Relaxed structures: Ni2Cu3In5

In Ni2Cu3In5, every Ni atom was replaced by Co or Ag. Each began in the structure of Ni2Cu3In5, and the atoms and the lattice relaxed within its symmetry.

Ag2Cu3In5 (P3m1), held on the lattice of Ni2Cu3In5, relaxed in PBEsol (VASP):
{"group": "P3m1", "cell": {"a": 3.107, "c": 20.796}, "sites": [["Ag", "1b", "1/3", "2/3", 0.4634], ["Ag", "1b", "1/3", "2/3", 0.6725], ["Cu", "1b", "1/3", "2/3", 0.0151], ["Cu", "1b", "1/3", "2/3", 0.868], ["Cu", "1c", "2/3", "1/3", 0.9416], ["In", "1b", "1/3", "2/3", 0.2313], ["In", "1c", "2/3", "1/3", 0.1071], ["In", "1c", "2/3", "1/3", 0.3558], ["In", "1c", "2/3", "1/3", 0.5677], ["In", "1c", "2/3", "1/3", 0.7775]]}
